Relaxed structures: NaSn2As2

Films of NaSn2As2 with (11-20) faces were cut to different thicknesses. Each has the bulk's composition, and bare surfaces. The in-plane lattice was held at the bulk's, and all atoms relaxed.

NaSn2As2 (R-3m), relaxed in PBE (VASP):
{"group": "R-3m", "cell": {"a": 4.068, "c": 28.046}, "sites": [["As", "6c", 0, 0, 0.4067], ["Na", "3a", 0, 0, 0], ["Sn", "6c", 0, 0, 0.211]]}

The (11-20) surface of NaSn2As2 (R-3m), 4.1 Å film, relaxed in PBE (VASP):
10
Lattice="9.6389 0.0001 0 -1.7173 6.8343 0 0 0 15.0343" pbc="T T F"
As 7.58 0.361 6.352
As 0.341 6.473 6.352
Na -0.859 3.417 6.578
Sn 2.982 2.018 7.115
Sn 4.939 4.816 7.115
Sn 5.798 1.399 7.919
Sn 2.124 5.435 7.919
Na 0 0 8.456
As 1.2 3.056 8.682
As 6.722 3.778 8.682

The (11-20) surface of NaSn2As2 (R-3m), 6.1 Å film, relaxed in PBE (VASP):
15
Lattice="9.6389 0.0001 0 -1.7173 6.8343 0 0 0 17.0685" pbc="T T F"
As 7.327 0.733 6.423
As 0.594 6.102 6.423
Na -0.859 3.417 6.587
Sn 3.387 1.678 6.76
Sn 4.534 5.156 6.76
Na 0 0 8.534
Sn 5.966 1.554 8.534
As 1.515 2.598 8.534
As 6.407 4.237 8.534
Sn 1.956 5.281 8.534
Sn 3.387 1.678 10.309
Sn 4.534 5.156 10.309
Na -0.859 3.417 10.482
As 7.327 0.733 10.646
As 0.594 6.102 10.646

The (11-20) surface of NaSn2As2 (R-3m), 8.1 Å film, relaxed in PBE (VASP):
20
Lattice="9.6389 0.0001 0 -1.7173 6.8343 0 0 0 19.1028" pbc="T T F"
As 7.43 0.569 6.274
As 0.491 6.266 6.274
Na -0.859 3.417 6.64
Sn 3.285 1.802 6.831
Sn 4.637 5.032 6.831
Na 0 0 8.28
Sn 5.906 1.367 8.289
Sn 2.016 5.468 8.289
As 1.471 2.807 8.576
As 6.451 4.027 8.576
As 7.309 0.61 10.526
As 0.612 6.224 10.526
Sn 2.874 2.05 10.813
Na -0.859 3.417 10.823
Sn 5.047 4.784 10.813
Sn 5.496 1.615 12.272
Sn 2.426 5.22 12.272
Na 0 0 12.463
As 1.35 2.848 12.829
As 6.572 3.986 12.829
